Computed properties of Sn3CSi12 (I-4m2)

Sn3CSi12 was derived from GeSi3 (P-4m2; itself made from Si by substitution) by replacing Ge by Sn, then replacing 25% of the Sn by C in an ordered pattern.

Method
LDA: plane-wave DFT, gave the structure
PET-OMAD-S: machine-learned potential, relaxed for itself
r2SCAN: meta-GGA DFT, relaxed for itself

Computing times, on virtual CPUs of a shared Intel Xeon (Granite Rapids) server
Method | k-points | One run
LDA | 6×6×6 | 2.5 min on 1 CPU
r2SCAN | 6×6×6 | 1.8 min on 1 CPU
PET-OMAD-S | n/a | under 1 s on 1 CPU
One run is the wall time to compute the 16-atom cell from scratch, at fixed geometry with those k-points, plus any analysis of its bands, orbitals and charges, which differs between methods.

The density of states is a broadened average over interpolated bands, and can be 20% or more from the value at the Fermi level itself. The formation energy's elemental references include diamond-cubic C.

Structure
data_Sn3CSi12
_symmetry_space_group_name_H-M 'I-4m2'
_symmetry_Int_Tables_number 119
_cell_length_a 7.719
_cell_length_b 7.719
_cell_length_c 10.987
_cell_angle_alpha 90
_cell_angle_beta 90
_cell_angle_gamma 90
loop_
_atom_site_label
_atom_site_fract_x
_atom_site_fract_y
_atom_site_fract_z
Si1 0 0.2903 0.1338
Si2 0.2465 0 0.3893
Si3 0.2476 0.2476 0
C1 0 0.5 0.25
Sn1 0 0 0.2444
Sn2 0.5 0 0.25

Properties
Property | LDA | PET-OMAD-S | r2SCAN
Formation energy (eV/atom) | 0.259 | 0.230 | 0.280
Volume per atom (Å³) | 20.45 | 20.79 | 21.14
Density of states within 0.4 eV of E_F (states/eV per atom) | 0.20 | n/a | 0.14

It has no band gap in LDA.

Stability
At 0 K, PET-OMAD-S finds a vibration that is very soft or unstable. In LDA it is unstable against its elements.